Trigonal Co2Si2Ge from first principles

This crystal was built from Co2Ga2Ge (P-3m1) by replacing Ga by Si.

Method
The geometry is from r2SCAN (our DFT code, 500 eV cutoff) under symmetry constraints. Values from the hybrid HSE06 (our DFT code) follow a separate relaxation.

Computing times, on virtual CPUs of a shared AMD EPYC server
Method | k-points | One run
r2SCAN (our DFT code) | 11×11×8 | 25 s on 1 CPU
SCAN (VASP) | 11×11×8 | not given
TM (VASP) | 11×11×8 | not given
HSE06 (our DFT code) | 9×9×7 | 24 s on 4 CPUs
HSE12 (our DFT code) | 9×9×7 | 28 s on 4 CPUs
PBEsol+DMFT (w2dynamics) | 16×16×12 | not given
One run is the wall time to compute the 5-atom cell from scratch, at fixed geometry with those k-points, plus any analysis of its bands, orbitals and charges, which differs between methods. DMFT's k-points and times are for primitive cells, which can have fewer atoms, and one run covers its bands and all the iterations of its loop.

The properties listed below are for a state with no moment on Co. The plasma energy is the unscreened one, from the bands' slopes on the Fermi surface, which was sampled on a fine grid of its own, and not on the k-mesh. It is not the plasmon's energy, which is shifted by transitions between bands. Among metals that have been measured, Drude fits to optical data mostly come within 10% of such values for simple and noble metals. They are up to about 40% lower for transition metals and their compounds, and lower still for strongly correlated ones. The mean over directions is a root mean square. The resistivity is only the part that phonons cause in a perfect, ordered crystal, by the Boltzmann equation with harmonic phonons and no thermal expansion. In tests, half of 74 compounds measured 1.1 to 2 times r2SCAN's value, or 1.2 to 2.1 times PBEsol's, in part from their defects. A quarter measured more, carbides often several times as much, and a few about a third less than was computed. The mean over directions is the inverse of the mean conductivity, and is near a polycrystal's value. HSE06 tends to make a metal's bands too wide and its moments too large, so a GGA is often nearer to measurement.

Properties
Property | Method and value
Formation energy (eV/atom) | r2SCAN gives −0.189, HSE06 gives −0.089
Volume per atom (Å³) | r2SCAN gives 12.25, HSE06 gives 12.06
Resistivity from phonons at 300 K (mean over directions), in μΩ cm | r2SCAN gives 36.6
Drude plasma energy (mean over directions), in eV | r2SCAN gives 3.03

It has no band gap in r2SCAN, and the states at the Fermi level are mainly Co d. It has none in HSE06 or HSE12 either. LDA in the program VASP disagrees on the formation energy, giving −0.445 eV/atom. TM in the program VASP disagrees on the formation energy, giving −0.420 eV/atom. Dynamical mean-field theory (PBEsol+DMFT in w2dynamics; U = 7.3 eV and J = 0.88 eV on Co d) describes the paramagnet at 600 K. Such results depend on U and J. The paramagnet is a Fermi liquid. It has a mass enhancement of 1.2 and no large unscreened d moment.

Stability
At 0 K, r2SCAN finds no imaginary vibration in a supercell of 240 atoms.

Structure
data_Co2Si2Ge
_symmetry_space_group_name_H-M 'P-3m1'
_symmetry_Int_Tables_number 164
_cell_length_a 3.899
_cell_length_b 3.899
_cell_length_c 4.654
_cell_angle_alpha 90
_cell_angle_beta 90
_cell_angle_gamma 120
loop_
_atom_site_label
_atom_site_fract_x
_atom_site_fract_y
_atom_site_fract_z
Co1 0.3333 0.6667 0.1619
Si1 0.6667 0.3333 0.357
Ge1 0 0 0